Relaxed structures from a DFT study of interstitial Zn in ZrO2 (Pca21)

They can include metastable forms and reference structures, such as a clean host or a free molecule. Learned potentials proposed many of the starting structures, and made any amorphous part.

A periodic cell (O128ZnZr64, charge +2), relaxed in r2SCAN:
193
Lattice="0 10.1442 10.1948 0 10.1442 -10.1948 -10.5722 10.1442 0" pbc="T T T"
O -1.2 10.326 -8.901
O -3.859 15.047 -8.914
O -6.494 15.425 -8.914
O -1.937 13.031 -8.376
O -7.201 18.111 -8.368
Zr -0.161 8.956 -7.635
Zr -2.803 11.34 -7.635
Zr -5.442 14.041 -7.646
Zr -8.079 16.395 -7.642
O -1.437 10.332 -6.353
O -4.062 15.039 -6.365
O -6.707 15.408 -6.363
O -9.386 20.119 -6.333
O -0.712 7.948 -5.836
O -3.353 12.335 -5.805
O -5.986 13.036 -5.811
O -0.721 13.035 -5.824
O -8.638 17.414 -5.829
O -3.347 17.414 -5.818
O -5.988 18.093 -5.828
O -8.675 22.499 -5.746
Zr -2.488 8.95 -5.104
Zr -5.12 11.333 -5.102
Zr -7.758 14.035 -5.096
Zr -2.482 14.043 -5.101
Zr -10.409 16.398 -5.104
Zr -5.12 16.399 -5.096
Zr -7.765 19.088 -5.071
Zr -10.455 21.492 -5.06
O -1.207 5.264 -3.816
O -3.865 9.955 -3.829
O -6.515 10.338 -3.815
O -1.224 10.321 -3.815
O -9.143 15.032 -3.816
O -3.869 15.015 -3.81
O -6.498 15.399 -3.817
O -1.225 15.406 -3.813
O -9.142 20.113 -3.809
O -3.852 20.109 -3.812
O -6.49 20.482 -3.811
O -9.148 25.171 -3.817
O -1.918 7.959 -3.271
O -7.203 13.026 -3.257
O -1.912 13.017 -3.293
O -9.843 17.427 -3.292
O -4.568 17.409 -3.268
O -7.199 18.11 -3.272
O -1.925 18.105 -3.259
O -7.206 23.181 -3.288
O -4.566 12.32 -3.24
O -9.875 22.469 -3.234
Zr -8.124 11.313 -2.652
Zr -0.163 3.894 -2.553
Zr -2.792 6.266 -2.552
Zr -5.446 8.952 -2.558
Zr -0.134 8.978 -2.554
Zr -2.759 11.311 -2.599
Zr -5.432 14.025 -2.555
Zr -8.094 16.431 -2.581
Zr -2.804 16.401 -2.561
Zr -0.151 14.038 -2.54
Zr -5.424 19.122 -2.541
Zr -8.074 21.484 -2.547
O -1.414 5.273 -1.27
O -3.989 9.921 -1.288
O -6.733 10.371 -1.253
O -1.388 10.353 -1.272
O -4.055 15.017 -1.261
O -9.356 15.085 -1.275
O -1.409 15.43 -1.267
O -6.67 15.454 -1.294
O -9.33 20.104 -1.265
O -4.053 20.112 -1.264
O -6.693 20.49 -1.268
O -9.338 25.183 -1.272
O -3.264 12.36 -0.764
O -8.719 12.489 -0.796
O -0.716 2.894 -0.728
O -3.33 7.26 -0.715
O -5.981 7.977 -0.722
O -0.678 7.974 -0.734
O -0.678 13.065 -0.701
O -8.611 17.403 -0.714
O -3.329 17.407 -0.725
O -5.97 18.122 -0.709
O -0.688 18.122 -0.706
O -8.615 22.487 -0.719
O -3.349 22.495 -0.73
O -5.984 23.188 -0.723
O -8.636 27.545 -0.749
O -6.002 12.998 -0.633
Zr -2.483 3.904 -0.003
Zr -5.105 6.258 -0.003
Zr -7.768 8.864 0.022
Zr -2.421 8.941 -0.004
Zr -10.462 11.344 0.02
Zr -4.815 11.316 -0.004
Zr -2.439 14.084 0.009
Zr -7.796 14.291 -0.029
Zr -10.424 16.432 0.012
Zr -5.083 16.435 -0.004
Zr -7.754 19.12 -0.001
Zr -2.475 19.112 0.006
Zr -10.385 21.488 -0.001
Zr -5.114 21.486 0.001
Zr -7.755 24.19 -0.002
Zr -10.407 26.548 -0.008
Zn -7.349 11.684 0.18
O -1.214 5.266 1.283
O -9.064 10.038 1.289
O -3.774 9.979 1.289
O -1.176 10.341 1.292
O -6.415 10.365 1.272
O -3.849 15.046 1.283
O -9.148 15.078 1.29
O -6.507 15.422 1.27
O -1.204 15.424 1.283
O -9.122 20.118 1.28
O -3.843 20.116 1.283
O -6.488 20.49 1.282
O -9.14 25.195 1.279
O -4.558 7.292 1.818
O -1.901 7.948 1.814
O -4.504 12.362 1.81
O -7.275 12.991 1.763
O -1.909 13.042 1.82
O -9.85 17.428 1.83
O -4.562 17.418 1.823
O -7.212 18.118 1.84
O -1.923 18.103 1.834
O -9.842 22.489 1.836
O -4.572 22.488 1.834
O -7.212 23.192 1.831
O -9.822 27.598 1.79
O -9.884 12.346 1.855
Zr -2.797 6.267 2.549
Zr -5.436 14.032 2.526
Zr -0.144 14.036 2.545
Zr -5.435 19.122 2.541
Zr -8.072 21.485 2.547
Zr -0.172 3.9 2.557
Zr -5.423 8.96 2.568
Zr -0.139 8.975 2.553
Zr -2.743 11.354 2.591
Zr -8.087 16.447 2.581
Zr -2.796 16.407 2.554
Zr -8.144 11.348 2.744
O -1.425 5.269 3.832
O -4.065 9.974 3.831
O -1.411 10.325 3.847
O -9.35 15.033 3.834
O -4.075 15.013 3.819
O -6.694 15.401 3.814
O -1.419 15.405 3.831
O -9.336 20.105 3.825
O -4.068 20.104 3.829
O -6.695 20.483 3.831
O -9.344 25.18 3.828
O -6.722 10.305 3.852
O -6.037 12.982 4.292
O -0.701 7.958 4.381
O -3.347 12.342 4.391
O -0.714 13.018 4.355
O -8.633 17.403 4.394
O -3.35 17.395 4.375
O -5.993 18.096 4.369
O -8.625 22.472 4.396
Zr -2.472 8.955 5.113
Zr -5.116 11.333 5.106
Zr -2.474 14.043 5.1
Zr -7.75 14.073 5.105
Zr -10.422 16.404 5.106
Zr -5.115 16.401 5.086
Zr -7.749 19.106 5.081
Zr -10.415 21.471 5.081
O -1.209 10.339 6.392
O -3.854 15.044 6.373
O -6.5 15.408 6.365
O -9.158 20.081 6.358
O -4.567 12.349 6.911
O -1.92 13.039 6.922
O -9.863 17.405 6.936
O -4.573 17.42 6.922
O -7.211 18.108 6.927
O -9.858 22.484 6.896
Zr -2.796 11.339 7.646
Zr -8.086 16.394 7.625
Zr -0.155 8.966 7.66
Zr -5.437 14.04 7.652
O -1.427 10.347 8.944
O -4.058 15.039 8.925
O -6.699 15.424 8.92
O -9.351 20.163 8.933

A periodic cell (O128ZnZr64), relaxed in r2SCAN:
193
Lattice="0 10.1442 10.1948 0 10.1442 -10.1948 -10.5722 10.1442 0" pbc="T T T"
O -1.23 10.423 -8.948
O -3.852 15.013 -8.922
O -6.504 15.423 -8.924
O -7.232 18.116 -8.368
O -1.837 12.985 -8.27
Zr -5.462 14.067 -7.66
Zr -0.149 8.969 -7.613
Zr -2.988 11.299 -7.64
Zn -0.287 11.68 -7.623
Zr -8.093 16.414 -7.643
O -1.546 10.263 -6.357
O -4.057 15.034 -6.381
O -6.694 15.398 -6.38
O -9.228 19.854 -6.273
O -6.005 13.027 -5.862
O -0.713 7.935 -5.815
O -3.386 12.34 -5.826
O -0.677 13.108 -5.794
O -8.588 17.307 -5.764
O -3.355 17.409 -5.833
O -5.978 18.082 -5.841
O -8.567 22.44 -5.753
Zr -2.513 8.931 -5.068
Zr -5.159 11.355 -5.085
Zr -7.771 14.037 -5.122
Zr -2.452 14.029 -5.125
Zr -10.398 16.397 -5.104
Zr -5.117 16.383 -5.099
Zr -7.72 19.062 -5.08
Zr -10.354 21.421 -5.111
O -1.223 5.26 -3.834
O -3.871 9.967 -3.823
O -6.504 10.305 -3.841
O -1.218 10.323 -3.827
O -9.148 15.003 -3.812
O -3.86 15.019 -3.826
O -6.507 15.396 -3.814
O -1.222 15.413 -3.832
O -9.133 20.099 -3.79
O -3.855 20.106 -3.828
O -6.492 20.462 -3.821
O -9.137 25.186 -3.819
O -1.935 7.95 -3.261
O -4.595 12.331 -3.258
O -7.195 12.995 -3.345
O -1.94 13.032 -3.29
O -9.872 17.396 -3.262
O -4.574 17.404 -3.286
O -1.94 18.089 -3.293
O -9.842 22.501 -3.274
O -7.205 23.183 -3.263
O -7.209 18.077 -3.232
Zr -0.169 3.888 -2.583
Zr -2.804 6.247 -2.561
Zr -5.447 8.953 -2.555
Zr -0.155 8.973 -2.566
Zr -8.075 11.305 -2.639
Zr -2.802 11.336 -2.566
Zr -0.162 14.035 -2.57
Zr -2.814 16.39 -2.564
Zr -5.44 19.094 -2.551
Zr -8.097 21.487 -2.562
Zr -5.474 14.028 -2.531
Zr -8.095 16.374 -2.542
O -1.438 5.255 -1.28
O -4.069 9.957 -1.278
O -6.713 10.332 -1.298
O -1.431 10.348 -1.281
O -9.398 15.021 -1.251
O -4.091 15.04 -1.277
O -1.435 15.411 -1.282
O -9.359 20.117 -1.272
O -4.063 20.107 -1.284
O -6.708 20.484 -1.284
O -9.359 25.178 -1.275
O -6.762 15.372 -1.245
O -8.629 12.332 -0.905
O -0.783 2.846 -0.832
O -3.355 7.263 -0.732
O -5.998 7.951 -0.735
O -0.718 7.985 -0.728
O -3.363 12.346 -0.74
O -6.031 13.025 -0.7
O -0.712 13.038 -0.74
O -8.65 17.433 -0.743
O -3.361 17.416 -0.735
O -5.997 18.104 -0.713
O -0.709 18.105 -0.744
O -8.634 22.484 -0.723
O -3.357 22.477 -0.714
O -5.998 23.177 -0.729
O -8.628 27.55 -0.717
Zr -10.363 11.334 -0.2
Zr -2.479 3.882 -0.022
Zr -5.122 6.257 -0.018
Zr -7.767 8.977 -0.007
Zr -2.492 8.979 -0.019
Zr -5.138 11.328 -0.015
Zr -2.487 14.038 -0.017
Zr -5.152 16.387 -0.002
Zr -10.398 16.453 -0.035
Zr -7.779 19.133 -0.029
Zr -2.476 19.091 -0.023
Zr -10.418 21.487 -0.014
Zr -5.146 21.467 -0.045
Zr -7.775 24.187 -0.008
Zr -10.404 26.557 -0.01
Zr -7.85 13.954 0.075
O -1.241 5.303 1.239
O -9.175 10.028 1.229
O -3.868 9.962 1.268
O -6.506 10.32 1.255
O -1.229 10.349 1.26
O -3.857 15.036 1.266
O -9.117 15.184 1.285
O -6.498 15.393 1.293
O -1.218 15.422 1.263
O -9.154 20.116 1.262
O -3.906 20.072 1.262
O -6.518 20.502 1.262
O -9.148 25.191 1.273
O -9.721 12.725 1.357
O -4.592 7.263 1.806
O -1.953 7.98 1.825
O -4.579 12.336 1.81
O -1.94 13.039 1.805
O -9.883 17.439 1.837
O -4.591 17.401 1.82
O -7.235 18.13 1.798
O -1.928 18.125 1.8
O -9.87 22.491 1.812
O -4.588 22.498 1.791
O -7.226 23.193 1.817
O -9.849 27.574 1.822
O -7.213 13.014 1.877
Zr -0.131 4.147 2.527
Zr -2.84 6.295 2.53
Zr -5.455 8.983 2.53
Zr -0.17 8.985 2.533
Zr -2.811 11.339 2.527
Zr -5.442 14.026 2.545
Zr -0.168 14.047 2.527
Zr -2.804 16.413 2.523
Zr -5.476 19.1 2.524
Zr -8.099 21.486 2.53
Zr -8.149 11.316 2.622
Zr -8.049 16.453 2.563
O -1.404 5.336 3.802
O -4.061 9.957 3.815
O -6.674 10.341 3.816
O -1.436 10.347 3.808
O -4.061 15.038 3.812
O -9.326 15.062 3.838
O -6.703 15.409 3.835
O -1.428 15.412 3.805
O -9.364 20.116 3.797
O -4.144 20.119 3.824
O -6.737 20.479 3.814
O -9.358 25.152 3.815
O -0.718 13.034 4.345
O -3.367 17.411 4.346
O -6.018 18.079 4.334
O -0.699 7.99 4.392
O -3.357 12.338 4.354
O -5.965 13.052 4.401
O -8.646 17.423 4.377
O -8.643 22.479 4.365
Zr -2.49 8.973 5.073
Zr -5.124 11.325 5.085
Zr -7.748 14.038 5.113
Zr -2.485 14.04 5.064
Zr -10.41 16.436 5.117
Zr -5.126 16.394 5.077
Zr -7.771 19.111 5.072
Zr -10.426 21.479 5.063
O -1.231 10.335 6.35
O -9.166 20.084 6.326
O -3.863 15.029 6.364
O -6.497 15.408 6.377
O -4.578 12.327 6.931
O -1.946 13.027 6.873
O -9.864 17.398 6.933
O -4.57 17.412 6.9
O -7.221 18.096 6.907
O -9.882 22.46 6.89
Zr -0.183 8.951 7.597
Zr -2.802 11.34 7.623
Zr -5.441 14.031 7.635
Zr -8.081 16.405 7.649
O -1.416 10.315 8.885
O -4.056 15.017 8.922
O -6.703 15.406 8.92
O -9.329 20.064 8.855

A periodic cell (O128ZnZr64, charge -2), relaxed in r2SCAN:
193
Lattice="0 10.1442 10.1948 0 10.1442 -10.1948 -10.5722 10.1442 0" pbc="T T T"
O -1.277 10.332 -8.922
O -3.875 15.035 -8.932
O -6.508 15.399 -8.939
O -9.303 19.833 -8.814
O -1.969 13.054 -8.33
O -7.222 18.04 -8.341
Zr -2.811 11.319 -7.662
Zr -5.448 14.036 -7.682
Zr -0.212 8.921 -7.621
Zr -8.119 16.382 -7.645
O -1.436 10.323 -6.361
O -4.069 15.026 -6.387
O -6.708 15.396 -6.384
O -9.356 20.107 -6.338
O -5.982 13.02 -5.884
O -3.364 17.412 -5.851
O -0.715 7.937 -5.764
O -3.347 12.329 -5.822
O -0.706 13.037 -5.802
O -8.633 17.393 -5.801
O -5.997 18.102 -5.793
O -8.644 22.471 -5.747
Zr -2.488 8.96 -5.087
Zr -5.129 11.341 -5.111
Zr -7.763 14.022 -5.128
Zr -2.48 14.026 -5.111
Zr -10.407 16.371 -5.072
Zr -5.129 16.388 -5.108
Zr -7.776 19.117 -5.107
Zr -10.405 21.475 -5.095
O -6.509 10.304 -3.852
O -1.163 5.216 -3.787
O -3.867 9.961 -3.824
O -1.221 10.33 -3.817
O -9.1 15.011 -3.798
O -3.85 15.047 -3.848
O -6.509 15.417 -3.836
O -1.214 15.404 -3.831
O -9.148 20.101 -3.811
O -3.867 20.097 -3.826
O -6.505 20.49 -3.816
O -9.138 25.171 -3.83
O -7.144 12.966 -3.414
O -1.94 7.95 -3.257
O -4.552 12.341 -3.294
O -1.932 13.036 -3.275
O -9.861 17.416 -3.274
O -4.58 17.409 -3.282
O -7.225 18.126 -3.257
O -1.945 18.102 -3.304
O -7.236 23.19 -3.253
O -9.88 22.464 -3.241
Zr -8.161 11.328 -2.762
Zr -0.158 8.966 -2.558
Zr -2.806 11.331 -2.564
Zr -5.437 14.044 -2.567
Zr -0.151 14.04 -2.562
Zr -8.088 16.415 -2.551
Zr -2.793 16.402 -2.572
Zr -5.45 19.107 -2.558
Zr -8.091 21.482 -2.558
Zr -2.775 6.239 -2.535
Zr -5.461 8.964 -2.541
Zr -0.054 3.777 -2.442
O -1.429 5.235 -1.252
O -4.067 9.959 -1.274
O -1.424 10.343 -1.279
O -6.731 10.473 -1.287
O -8.836 12.666 -1.256
O -4.008 15.066 -1.312
O -9.371 15.153 -1.266
O -1.4 15.425 -1.287
O -6.67 15.488 -1.293
O -9.359 20.113 -1.284
O -4.071 20.107 -1.28
O -6.71 20.492 -1.279
O -9.347 25.163 -1.277
O -3.353 7.262 -0.721
O -6.02 7.981 -0.745
O -0.717 7.969 -0.732
O -3.316 12.349 -0.74
O -0.697 13.049 -0.727
O -5.843 13.218 -0.741
O -3.349 17.423 -0.749
O -8.64 17.451 -0.716
O -5.973 18.133 -0.704
O -0.717 18.099 -0.731
O -8.63 22.473 -0.717
O -3.353 22.47 -0.726
O -5.99 23.18 -0.735
O -8.672 27.542 -0.732
O -0.728 2.859 -0.65
Zr -2.488 3.874 0.001
Zr -5.138 6.27 -0.023
Zr -2.493 8.98 -0.017
Zr -5.072 11.393 0.029
Zn -7.717 11.618 0.025
Zr -2.476 14.063 -0.03
Zr -10.427 16.421 0.002
Zr -5.103 16.407 -0.034
Zr -7.762 19.117 -0.011
Zr -2.484 19.117 -0.019
Zr -10.415 21.48 -0.022
Zr -5.125 21.475 -0.021
Zr -7.765 24.184 -0.023
Zr -10.408 26.552 -0.002
Zr -7.809 8.963 0.055
Zr -10.352 11.269 0.058
Zr -7.721 14.116 0.052
O -9.151 20.107 1.243
O -1.235 5.267 1.283
O -3.823 9.984 1.287
O -6.439 10.204 1.309
O -1.21 10.334 1.258
O -9.19 15.027 1.287
O -3.869 15.033 1.264
O -1.243 15.394 1.268
O -6.499 15.469 1.281
O -3.881 20.092 1.267
O -6.5 20.486 1.265
O -9.153 25.135 1.268
O -4.573 7.26 1.799
O -1.938 7.946 1.802
O -1.953 13.026 1.791
O -9.858 17.408 1.824
O -4.577 17.403 1.823
O -7.236 18.122 1.85
O -1.955 18.08 1.811
O -9.879 22.469 1.818
O -4.576 22.478 1.802
O -7.219 23.17 1.795
O -9.929 12.283 1.9
O -4.618 12.343 1.872
O -9.925 27.443 1.885
O -7.302 13.259 2.207
Zr -0.172 3.889 2.548
Zr -2.807 6.245 2.526
Zr -0.168 8.951 2.507
Zr -8.117 11.333 2.547
Zr -0.174 14.034 2.524
Zr -8.09 16.388 2.538
Zr -2.813 16.387 2.547
Zr -5.444 19.106 2.528
Zr -8.085 21.47 2.509
Zr -5.427 8.929 2.578
Zr -2.802 11.348 2.551
Zr -5.457 14.072 2.597
O -1.428 5.262 3.823
O -4.063 9.963 3.831
O -6.699 10.349 3.838
O -1.439 10.304 3.786
O -9.355 15.035 3.826
O -4.045 15.042 3.849
O -1.423 15.401 3.837
O -9.345 20.075 3.758
O -4.075 20.111 3.818
O -6.711 20.48 3.803
O -9.367 25.141 3.84
O -6.677 15.484 3.858
O -0.745 12.996 4.295
O -8.63 22.458 4.316
O -0.711 7.951 4.353
O -3.331 12.327 4.399
O -8.64 17.395 4.365
O -3.35 17.418 4.369
O -5.971 18.115 4.373
O -5.928 13.089 4.491
Zr -7.749 19.081 5.044
Zr -10.435 21.44 4.98
Zr -2.491 8.956 5.077
Zr -5.123 11.333 5.101
Zr -7.749 14.038 5.063
Zr -2.446 14.03 5.13
Zr -10.412 16.402 5.087
Zr -5.112 16.415 5.113
O -1.228 10.336 6.331
O -9.187 20.057 6.278
O -3.836 15.043 6.387
O -6.494 15.412 6.385
O -9.887 22.478 6.687
O -4.57 12.332 6.94
O -9.879 17.395 6.915
O -4.574 17.425 6.94
O -7.23 18.091 6.892
O -1.907 13.018 6.958
Zr -0.175 8.968 7.615
Zr -2.796 11.322 7.635
Zr -5.45 14.035 7.63
Zr -8.102 16.408 7.64
O -9.363 20.096 8.838
O -1.435 10.306 8.892
O -4.077 15.034 8.92
O -6.709 15.419 8.917

A periodic cell (O128ZnZr64, charge -1, atomic moments summing to 0.8 μB), relaxed in r2SCAN:
193
Lattice="0 10.1442 10.1948 0 10.1442 -10.1948 -10.5722 10.1442 0" pbc="T T T"
O -1.27 10.334 -8.929
O -3.883 15.038 -8.93
O -6.511 15.413 -8.937
O -9.28 19.87 -8.834
O -7.223 18.075 -8.358
O -1.979 13.052 -8.332
Zr -2.817 11.321 -7.658
Zr -5.452 14.038 -7.684
Zr -8.111 16.396 -7.651
Zr -0.206 8.924 -7.63
O -1.439 10.319 -6.371
O -4.075 15.026 -6.381
O -6.712 15.401 -6.383
O -9.364 20.105 -6.346
O -5.987 13.02 -5.887
O -0.717 7.933 -5.781
O -3.354 12.326 -5.812
O -0.722 13.036 -5.798
O -8.634 17.397 -5.814
O -3.366 17.407 -5.843
O -5.998 18.098 -5.808
O -8.653 22.485 -5.787
Zr -2.489 8.951 -5.1
Zr -5.136 11.341 -5.114
Zr -7.766 14.024 -5.136
Zr -2.492 14.029 -5.105
Zr -10.408 16.373 -5.078
Zr -5.134 16.386 -5.105
Zr -7.776 19.116 -5.114
Zr -10.406 21.48 -5.107
O -6.516 10.299 -3.864
O -1.164 5.217 -3.792
O -3.869 9.953 -3.83
O -1.224 10.332 -3.829
O -9.098 15.012 -3.794
O -3.87 15.024 -3.829
O -6.501 15.395 -3.829
O -1.226 15.401 -3.824
O -9.148 20.107 -3.821
O -3.87 20.093 -3.827
O -6.507 20.487 -3.825
O -9.142 25.171 -3.82
O -7.141 12.962 -3.421
O -1.936 7.949 -3.265
O -4.565 12.324 -3.268
O -1.937 13.032 -3.272
O -9.853 17.421 -3.285
O -4.582 17.403 -3.28
O -7.219 18.117 -3.273
O -1.943 18.091 -3.292
O -9.877 22.472 -3.258
O -7.231 23.185 -3.266
Zr -8.169 11.332 -2.78
Zr -5.461 8.949 -2.57
Zr -0.152 8.972 -2.573
Zr -2.793 11.32 -2.586
Zr -5.464 14.017 -2.552
Zr -0.155 14.039 -2.558
Zr -8.091 16.424 -2.554
Zr -2.811 16.394 -2.566
Zr -5.45 19.11 -2.563
Zr -8.091 21.481 -2.562
Zr -0.056 3.778 -2.452
Zr -2.774 6.234 -2.544
O -1.438 5.234 -1.253
O -4.041 9.933 -1.283
O -1.417 10.346 -1.286
O -6.709 10.452 -1.301
O -8.85 12.701 -1.298
O -4.05 15.018 -1.285
O -9.392 15.172 -1.258
O -6.673 15.437 -1.298
O -1.418 15.422 -1.281
O -9.355 20.113 -1.29
O -4.071 20.099 -1.28
O -6.708 20.488 -1.286
O -9.355 25.179 -1.273
O -3.346 7.254 -0.725
O -6.011 7.986 -0.748
O -0.707 7.971 -0.745
O -3.326 12.337 -0.741
O -5.998 13.039 -0.686
O -0.703 13.048 -0.73
O -8.633 17.445 -0.717
O -3.351 17.404 -0.744
O -5.982 18.118 -0.718
O -0.712 18.108 -0.727
O -8.634 22.482 -0.731
O -3.357 22.472 -0.734
O -5.993 23.18 -0.738
O -8.663 27.563 -0.73
O -0.734 2.862 -0.649
Zr -2.5 3.879 0
Zr -5.135 6.27 -0.025
Zr -7.791 8.969 0.033
Zr -2.467 8.959 -0.023
Zr -4.983 11.319 0.004
Zn -7.711 11.677 -0.03
Zr -2.472 14.063 -0.02
Zr -7.8 14.202 0.046
Zr -10.445 16.432 0.012
Zr -5.11 16.409 -0.024
Zr -7.764 19.12 -0.013
Zr -2.489 19.113 -0.019
Zr -10.41 21.48 -0.023
Zr -5.125 21.477 -0.023
Zr -7.767 24.187 -0.023
Zr -10.412 26.556 -0.002
Zr -10.377 11.295 0.06
O -9.147 20.112 1.24
O -1.247 5.266 1.286
O -3.804 9.974 1.277
O -6.411 10.266 1.289
O -1.202 10.333 1.259
O -9.216 15.036 1.318
O -3.874 15.033 1.266
O -1.24 15.398 1.266
O -6.52 15.483 1.284
O -3.877 20.096 1.266
O -6.498 20.486 1.259
O -9.15 25.149 1.268
O -4.573 7.269 1.798
O -1.926 7.937 1.792
O -4.571 12.338 1.834
O -1.937 13.028 1.785
O -9.856 17.42 1.822
O -4.579 17.406 1.816
O -1.954 18.082 1.807
O -9.87 22.476 1.811
O -4.58 22.479 1.802
O -7.219 23.176 1.79
O -9.949 12.286 1.901
O -7.24 18.132 1.852
O -9.916 27.458 1.874
O -7.258 13.177 2.059
Zr -2.815 6.248 2.529
Zr -0.166 8.956 2.512
Zr -8.137 11.318 2.53
Zr -0.167 14.036 2.522
Zr -2.816 16.385 2.546
Zr -5.444 19.11 2.525
Zr -8.081 21.473 2.505
Zr -0.193 3.892 2.564
Zr -5.428 8.939 2.574
Zr -2.787 11.354 2.555
Zr -5.464 14.047 2.561
Zr -8.095 16.411 2.557
O -1.438 5.263 3.829
O -4.065 9.965 3.824
O -6.711 10.339 3.823
O -1.438 10.297 3.792
O -9.364 15.034 3.838
O -4.054 15.031 3.838
O -6.695 15.446 3.844
O -1.424 15.398 3.834
O -9.34 20.075 3.759
O -4.081 20.109 3.818
O -6.708 20.478 3.798
O -9.364 25.148 3.836
O -0.748 12.989 4.285
O -8.63 22.457 4.314
O -0.712 7.948 4.356
O -3.334 12.327 4.393
O -5.952 13.065 4.44
O -8.642 17.392 4.379
O -3.357 17.41 4.362
O -5.982 18.098 4.364
Zr -7.75 19.085 5.039
Zr -10.439 21.436 4.977
Zr -2.492 8.95 5.085
Zr -5.128 11.333 5.092
Zr -7.759 14.035 5.074
Zr -2.448 14.028 5.123
Zr -10.42 16.4 5.098
Zr -5.115 16.396 5.097
O -1.23 10.329 6.337
O -9.192 20.05 6.282
O -3.839 15.035 6.379
O -6.496 15.411 6.379
O -9.891 22.478 6.674
O -4.573 12.333 6.927
O -9.881 17.396 6.927
O -4.573 17.414 6.925
O -7.229 18.097 6.899
O -1.904 13.016 6.955
Zr -0.176 8.969 7.625
Zr -2.801 11.322 7.631
Zr -5.45 14.033 7.631
Zr -8.102 16.407 7.639
O -1.434 10.313 8.898
O -4.081 15.033 8.916
O -6.714 15.421 8.915
O -9.349 20.141 8.855
